Relaxed structures: AlN

In strained AlN, one Al atom in 18 was replaced by Ge or Pb. All runs used one cell of 36 atoms, in which the atoms and the lattice normal to the strained plane relaxed.

AlN (P63mc), under -1.5% of biaxial strain in the (0001) plane, relaxed in PBE (VASP):
{"group": "P6_3mc", "cell": {"a": 3.082, "c": 5.056}, "sites": [["Al", "2b", "1/3", "2/3", 0.4987], ["N", "2b", "1/3", "2/3", 0.1213]]}

Ge substituting for Al in AlN (P63mc), under -1.5% of biaxial strain in the (0001) plane, 1 in 18, spin-polarized, relaxed in PBE (VASP):
{"group": "R3m", "cell": {"a": 9.245, "c": 15.365}, "sites": [["Al", "3a", 0, 0, 0.3898], ["Al", "3a", 0, 0, 0.7228], ["Al", "9b", 0.221, 0.442, 0.551], ["Al", "9b", 0.2213, 0.4426, 0.8914], ["Al", "9b", 0.2222, 0.1111, 0.5561], ["Al", "18c", 0.0002, 0.3328, 0.388], ["Ge", "3a", 0, 0, 0.0532], ["N", "3a", 0, 0, 0.2645], ["N", "3a", 0, 0, 0.5966], ["N", "3a", 0, 0, 0.9125], ["N", "9b", 0.2184, 0.4367, 0.7676], ["N", "9b", 0.2208, 0.4416, 0.427], ["N", "9b", 0.2219, 0.4437, 0.0971], ["N", "18c", 0.0017, 0.3336, 0.597]]}

Pb substituting for Al in AlN (P63mc), under -1.5% of biaxial strain in the (0001) plane, 1 in 18, spin-polarized, relaxed in PBE (VASP):
{"group": "R3m", "cell": {"a": 9.245, "c": 15.526}, "sites": [["Al", "3a", 0, 0, 0.3898], ["Al", "3a", 0, 0, 0.7233], ["Al", "9b", 0.2194, 0.4388, 0.5478], ["Al", "9b", 0.2199, 0.4397, 0.893], ["Al", "9b", 0.2222, 0.1111, 0.5564], ["Al", "18c", 0.0027, 0.3336, 0.388], ["N", "3a", 0, 0, 0.2644], ["N", "3a", 0, 0, 0.5969], ["N", "3a", 0, 0, 0.9003], ["N", "9b", 0.207, 0.4139, 0.7728], ["N", "9b", 0.2203, 0.4405, 0.4258], ["N", "9b", 0.2217, 0.4433, 0.0974], ["N", "18c", 0.0032, 0.3337, 0.5982], ["Pb", "3a", 0, 0, 0.0488]]}
